Relaxed structures: Cs2SnSe3

In Cs2SnSe3, every Sn atom was replaced by Ge or Pb. Each began in the structure of Cs2SnSe3, and the atoms and the lattice relaxed within its symmetry.

Cs2SnSe3 (C2/m), relaxed in MS2 (VASP):
{"group": "C2/m", "cell": {"a": 14.983, "b": 7.574, "c": 10.722, "beta": 125.32}, "sites": [["Cs", "4i", 0.0843, 0, 0.8673], ["Cs", "4i", 0.1883, 0.5, 0.3148], ["Se", "4h", 0, 0.2459, 0.5], ["Se", "4i", 0.1149, 0.5, 0.9124], ["Se", "4i", 0.1987, 0, 0.2743], ["Sn", "4i", 0.1212, 0.5, 0.6866]]}

Cs2SnSe3 (C2/m), relaxed in LDA (CP2K):
{"group": "C2/m", "cell": {"a": 14.322, "b": 7.281, "c": 10.304, "beta": 124.02}, "sites": [["Cs", "4i", 0.0878, 0, 0.8691], ["Cs", "4i", 0.19, 0.5, 0.3213], ["Se", "4h", 0, 0.2376, 0.5], ["Se", "4i", 0.112, 0.5, 0.9202], ["Se", "4i", 0.1927, 0, 0.2702], ["Sn", "4i", 0.1221, 0.5, 0.6905]]}

Cs2GeSe3 (C2/m), relaxed in r2SCAN (VASP):
{"group": "C2/m", "cell": {"a": 14.418, "b": 7.491, "c": 10.466, "beta": 124.54}, "sites": [["Cs", "4i", 0.0833, 0, 0.8619], ["Cs", "4i", 0.198, 0.5, 0.3195], ["Ge", "4i", 0.1157, 0.5, 0.6812], ["Se", "4h", 0, 0.2612, 0.5], ["Se", "4i", 0.1086, 0.5, 0.8953], ["Se", "4i", 0.2082, 0, 0.2741]]}

Cs2GeSe3 (C2/m), relaxed in LDA (CP2K):
{"group": "C2/m", "cell": {"a": 13.933, "b": 7.203, "c": 10.112, "beta": 124.15}, "sites": [["Cs", "4i", 0.0854, 0, 0.8636], ["Cs", "4i", 0.1969, 0.5, 0.3226], ["Ge", "4i", 0.1172, 0.5, 0.6848], ["Se", "4h", 0, 0.2528, 0.5], ["Se", "4i", 0.1087, 0.5, 0.9039], ["Se", "4i", 0.2027, 0, 0.2708]]}

Cs2PbSe3 (C2/m), relaxed in MS2 (VASP):
{"group": "C2/m", "cell": {"a": 15.17, "b": 7.592, "c": 10.835, "beta": 125.57}, "sites": [["Cs", "4i", 0.0851, 0, 0.8679], ["Cs", "4i", 0.1884, 0.5, 0.3174], ["Pb", "4i", 0.1241, 0.5, 0.6912], ["Se", "4h", 0, 0.2354, 0.5], ["Se", "4i", 0.1151, 0.5, 0.921], ["Se", "4i", 0.1927, 0, 0.2725]]}

Cs2PbSe3 (C2/m), relaxed in LDA (CP2K):
{"group": "C2/m", "cell": {"a": 14.392, "b": 7.287, "c": 10.352, "beta": 123.79}, "sites": [["Cs", "4i", 0.0891, 0, 0.8707], ["Cs", "4i", 0.1891, 0.5, 0.3239], ["Pb", "4i", 0.124, 0.5, 0.6941], ["Se", "4h", 0, 0.2299, 0.5], ["Se", "4i", 0.1117, 0.5, 0.9278], ["Se", "4i", 0.1877, 0, 0.2688]]}

Cs2PbSe3 (C2/m), held on the lattice of Cs2SnSe3, relaxed in r2SCAN (VASP):
{"group": "C2/m", "cell": {"a": 14.893, "b": 7.584, "c": 10.683, "beta": 124.84}, "sites": [["Cs", "4i", 0.0855, 0, 0.8659], ["Cs", "4i", 0.1917, 0.5, 0.3208], ["Pb", "4i", 0.1245, 0.5, 0.6945], ["Se", "4h", 0, 0.2359, 0.5], ["Se", "4i", 0.1128, 0.5, 0.9247], ["Se", "4i", 0.1902, 0, 0.2695]]}

Cs2PbSe3 (C2/m), held on the lattice of Cs2SnSe3, relaxed in PBEsol (GPAW):
{"group": "C2/m", "cell": {"a": 14.72, "b": 7.421, "c": 10.524, "beta": 124.89}, "sites": [["Cs", "4i", 0.0863, 0, 0.8685], ["Cs", "4i", 0.1887, 0.5, 0.3197], ["Pb", "4i", 0.125, 0.5, 0.6945], ["Se", "4h", 0, 0.2287, 0.5], ["Se", "4i", 0.1144, 0.5, 0.9288], ["Se", "4i", 0.1882, 0, 0.2701]]}

Cs2PbSe3 (C2/m), held on the lattice of Cs2SnSe3, relaxed in LDA (CP2K):
{"group": "C2/m", "cell": {"a": 14.331, "b": 7.28, "c": 10.308, "beta": 124.07}, "sites": [["Cs", "4i", 0.0889, 0, 0.8692], ["Cs", "4i", 0.1911, 0.5, 0.3251], ["Pb", "4i", 0.1241, 0.5, 0.6955], ["Se", "4h", 0, 0.2292, 0.5], ["Se", "4i", 0.1111, 0.5, 0.9292], ["Se", "4i", 0.1867, 0, 0.267]]}
